Relaxed structures: Rb2LaBiSe4

One point defect at a time was put into Rb2LaBiSe4: Rb vacancy (site 2 of 2); Rb-on-La antisite; Bi-on-La antisite. The perfect cell has 32 atoms. Its lattice was held, and the atoms relaxed.

Rb2LaBiSe4 (P2/m), relaxed in r2SCAN+D3(BJ) (our DFT code):
{"group": "P2/m", "cell": {"a": 7.556, "b": 4.369, "c": 8.301, "beta": 107.68}, "sites": [["Bi", "1g", 0.5, 0, 0.5], ["La", "1f", 0, 0.5, 0.5], ["Rb", "1a", 0, 0, 0], ["Rb", "1e", 0.5, 0.5, 0], ["Se", "2m", 0.2392, 0, 0.7058], ["Se", "2n", 0.2691, 0.5, 0.2951]]}

Rb2LaBiSe4 (P2/m), relaxed in LDA (CP2K):
{"group": "P2/m", "cell": {"a": 7.464, "b": 4.315, "c": 8.15, "beta": 107.82}, "sites": [["Bi", "1g", 0.5, 0, 0.5], ["La", "1f", 0, 0.5, 0.5], ["Rb", "1a", 0, 0, 0], ["Rb", "1e", 0.5, 0.5, 0], ["Se", "2m", 0.2391, 0, 0.7082], ["Se", "2n", 0.2674, 0.5, 0.2923]]}

A neutral Rb vacancy (site 2 of 2) in Rb2LaBiSe4 (P2/m), 32-atom cell, relaxed in r2SCAN (our DFT code):
{"group": "C2/m", "cell": {"a": 15.212, "b": 17.594, "c": 9.442, "beta": 122.45}, "sites": [["Bi", "8j", 0.249, 0.1243, 0.4996], ["La", "2c", 0, 0, 0.5], ["La", "2d", 0, 0.5, 0.5], ["La", "4h", 0, 0.2506, 0.5], ["Rb", "2b", 0, 0.5, 0], ["Rb", "4g", 0, 0.2454, 0], ["Rb", "8j", 0.2403, 0.1217, 0.9998], ["Se", "4i", 0.2362, 0.5, 0.6945], ["Se", "4i", 0.2366, 0, 0.705], ["Se", "8j", 0.0144, 0.375, 0.2929], ["Se", "8j", 0.0237, 0.1252, 0.3046], ["Se", "8j", 0.2364, 0.2509, 0.7033]]}

A neutral Rb vacancy (site 2 of 2) in Rb2LaBiSe4 (P2/m), 32-atom cell, relaxed in PBEsol (our DFT code):
{"group": "C2/m", "cell": {"a": 15.043, "b": 17.395, "c": 9.328, "beta": 122.49}, "sites": [["Bi", "8j", 0.2499, 0.1245, 0.5006], ["La", "2c", 0, 0, 0.5], ["La", "2d", 0, 0.5, 0.5], ["La", "4h", 0, 0.2501, 0.5], ["Rb", "2b", 0, 0.5, 0], ["Rb", "4g", 0, 0.2452, 0], ["Rb", "8j", 0.2409, 0.1219, 0.9999], ["Se", "4i", 0.2358, 0.5, 0.6961], ["Se", "4i", 0.2365, 0, 0.7059], ["Se", "8j", 0.0142, 0.3749, 0.2927], ["Se", "8j", 0.0224, 0.125, 0.3033], ["Se", "8j", 0.2362, 0.2508, 0.7043]]}

A neutral Rb vacancy (site 2 of 2) in Rb2LaBiSe4 (P2/m), 32-atom cell, relaxed in r2SCAN+D3(BJ) (our DFT code):
{"group": "C2/m", "cell": {"a": 15.112, "b": 17.477, "c": 9.375, "beta": 122.48}, "sites": [["Bi", "8j", 0.249, 0.1243, 0.4992], ["La", "2c", 0, 0, 0.5], ["La", "2d", 0, 0.5, 0.5], ["La", "4h", 0, 0.2501, 0.5], ["Rb", "2b", 0, 0.5, 0], ["Rb", "4g", 0, 0.2455, 0], ["Rb", "8j", 0.2406, 0.1218, 0.9996], ["Se", "4i", 0.2374, 0, 0.7064], ["Se", "4i", 0.2374, 0.5, 0.6976], ["Se", "8j", 0.0139, 0.3749, 0.2913], ["Se", "8j", 0.0228, 0.1248, 0.3016], ["Se", "8j", 0.237, 0.2506, 0.7052]]}

A neutral Rb vacancy (site 2 of 2) in Rb2LaBiSe4 (P2/m), 32-atom cell, relaxed in LDA (CP2K):
{"group": "C2/m", "cell": {"a": 14.928, "b": 17.26, "c": 9.214, "beta": 122.64}, "sites": [["Bi", "8j", 0.2498, 0.1246, 0.5003], ["La", "2c", 0, 0, 0.5], ["La", "2d", 0, 0.5, 0.5], ["La", "4h", 0, 0.25, 0.5], ["Rb", "2b", 0, 0.5, 0], ["Rb", "4g", 0, 0.2458, 0], ["Rb", "8j", 0.2418, 0.1222, 0.9999], ["Se", "4i", 0.2373, 0.5, 0.7003], ["Se", "4i", 0.2378, 0, 0.7093], ["Se", "8j", 0.0125, 0.3749, 0.2886], ["Se", "8j", 0.0206, 0.1248, 0.2986], ["Se", "8j", 0.2374, 0.2506, 0.7081]]}

A neutral Rb-on-La antisite in Rb2LaBiSe4 (P2/m), 32-atom cell, spin-polarized, relaxed in r2SCAN (our DFT code):
{"group": "C2/m", "cell": {"a": 15.212, "b": 17.594, "c": 9.442, "beta": 122.45}, "sites": [["Bi", "8j", 0.2463, 0.3754, 0.4988], ["La", "2c", 0, 0, 0.5], ["La", "4h", 0, 0.2512, 0.5], ["Rb", "2a", 0, 0, 0], ["Rb", "2b", 0, 0.5, 0], ["Rb", "2d", 0, 0.5, 0.5], ["Rb", "4g", 0, 0.2382, 0], ["Rb", "8j", 0.2422, 0.3767, 0.9963], ["Se", "4i", 0.2373, 0, 0.7021], ["Se", "4i", 0.2482, 0, 0.2976], ["Se", "8j", 0.0112, 0.1242, 0.2952], ["Se", "8j", 0.028, 0.364, 0.2866], ["Se", "8j", 0.2356, 0.2551, 0.7057]]}

A neutral Rb-on-La antisite in Rb2LaBiSe4 (P2/m), 32-atom cell, spin-polarized, relaxed in PBEsol (our DFT code) (doubtful):
{"group": "C2/m", "cell": {"a": 15.043, "b": 17.395, "c": 9.328, "beta": 122.49}, "sites": [["Bi", "8j", 0.2476, 0.375, 0.4973], ["La", "2c", 0, 0, 0.5], ["La", "4h", 0, 0.2515, 0.5], ["Rb", "2a", 0, 0, 0], ["Rb", "2b", 0, 0.5, 0], ["Rb", "2d", 0, 0.5, 0.5], ["Rb", "4g", 0, 0.2389, 0], ["Rb", "8j", 0.2437, 0.3762, 0.9959], ["Se", "4i", 0.2371, 0, 0.7046], ["Se", "4i", 0.2481, 0, 0.2951], ["Se", "8j", 0.0129, 0.1244, 0.2961], ["Se", "8j", 0.0251, 0.3638, 0.2846], ["Se", "8j", 0.2357, 0.2531, 0.7054]]}

A neutral Rb-on-La antisite in Rb2LaBiSe4 (P2/m), 32-atom cell, spin-polarized, relaxed in r2SCAN+D3(BJ) (our DFT code):
{"group": "C2/m", "cell": {"a": 15.112, "b": 17.477, "c": 9.375, "beta": 122.48}, "sites": [["Bi", "8j", 0.2467, 0.3753, 0.4989], ["La", "2c", 0, 0, 0.5], ["La", "4h", 0, 0.2516, 0.5], ["Rb", "2a", 0, 0, 0], ["Rb", "2b", 0, 0.5, 0], ["Rb", "2d", 0, 0.5, 0.5], ["Rb", "4g", 0, 0.2382, 0], ["Rb", "8j", 0.2421, 0.377, 0.9956], ["Se", "4i", 0.2378, 0, 0.7035], ["Se", "4i", 0.2482, 0, 0.2956], ["Se", "8j", 0.011, 0.1243, 0.2937], ["Se", "8j", 0.0271, 0.3644, 0.2849], ["Se", "8j", 0.2363, 0.2544, 0.7075]]}

A neutral Bi-on-La antisite in Rb2LaBiSe4 (P2/m), 32-atom cell, relaxed in r2SCAN (our DFT code):
{"group": "C2/m", "cell": {"a": 15.212, "b": 17.594, "c": 9.442, "beta": 122.45}, "sites": [["Bi", "2d", 0, 0.5, 0.5], ["Bi", "8j", 0.2499, 0.3753, 0.5005], ["La", "2c", 0, 0, 0.5], ["La", "4h", 0, 0.2517, 0.5], ["Rb", "2a", 0, 0, 0], ["Rb", "2b", 0, 0.5, 0], ["Rb", "4g", 0, 0.2512, 0], ["Rb", "8j", 0.2495, 0.3756, 0.999], ["Se", "4i", 0.233, 0.5, 0.701], ["Se", "4i", 0.2362, 0, 0.7025], ["Se", "8j", 0.0167, 0.3771, 0.2977], ["Se", "8j", 0.0175, 0.1253, 0.296], ["Se", "8j", 0.2367, 0.2498, 0.7033]]}

A neutral Bi-on-La antisite in Rb2LaBiSe4 (P2/m), 32-atom cell, relaxed in PBEsol (our DFT code):
{"group": "C2/m", "cell": {"a": 15.043, "b": 17.395, "c": 9.328, "beta": 122.49}, "sites": [["Bi", "2d", 0, 0.5, 0.5], ["Bi", "8j", 0.2499, 0.1248, 0.4996], ["La", "2c", 0, 0, 0.5], ["La", "4h", 0, 0.2517, 0.5], ["Rb", "2a", 0, 0, 0], ["Rb", "2b", 0, 0.5, 0], ["Rb", "4g", 0, 0.2509, 0], ["Rb", "8j", 0.2495, 0.3755, 0.9991], ["Se", "4i", 0.2336, 0.5, 0.7026], ["Se", "4i", 0.2362, 0, 0.7038], ["Se", "8j", 0.0162, 0.3768, 0.2965], ["Se", "8j", 0.0168, 0.1253, 0.2955], ["Se", "8j", 0.2367, 0.2499, 0.7044]]}

A neutral Bi-on-La antisite in Rb2LaBiSe4 (P2/m), 32-atom cell, relaxed in r2SCAN+D3(BJ) (our DFT code):
{"group": "C2/m", "cell": {"a": 15.112, "b": 17.477, "c": 9.375, "beta": 122.48}, "sites": [["Bi", "2d", 0, 0.5, 0.5], ["Bi", "8j", 0.2499, 0.3753, 0.5005], ["La", "2c", 0, 0, 0.5], ["La", "4h", 0, 0.2517, 0.5], ["Rb", "2a", 0, 0, 0], ["Rb", "2b", 0, 0.5, 0], ["Rb", "4g", 0, 0.2515, 0], ["Rb", "8j", 0.2496, 0.3755, 0.9991], ["Se", "4i", 0.2337, 0.5, 0.7029], ["Se", "4i", 0.2369, 0, 0.7044], ["Se", "8j", 0.0161, 0.3772, 0.2958], ["Se", "8j", 0.0169, 0.1254, 0.2941], ["Se", "8j", 0.2374, 0.2498, 0.7052]]}

A neutral Bi-on-La antisite in Rb2LaBiSe4 (P2/m), 32-atom cell, relaxed in LDA (CP2K):
{"group": "C2/m", "cell": {"a": 14.928, "b": 17.26, "c": 9.214, "beta": 122.64}, "sites": [["Bi", "2d", 0, 0.5, 0.5], ["Bi", "8j", 0.25, 0.3752, 0.5003], ["La", "2c", 0, 0, 0.5], ["La", "4h", 0, 0.2516, 0.5], ["Rb", "2a", 0, 0, 0], ["Rb", "2b", 0, 0.5, 0], ["Rb", "4g", 0, 0.251, 0], ["Rb", "8j", 0.2493, 0.3756, 0.999], ["Se", "4i", 0.2346, 0.5, 0.7056], ["Se", "4i", 0.2374, 0, 0.7073], ["Se", "8j", 0.0152, 0.3768, 0.2931], ["Se", "8j", 0.0153, 0.1253, 0.2915], ["Se", "8j", 0.2379, 0.2499, 0.7081]]}
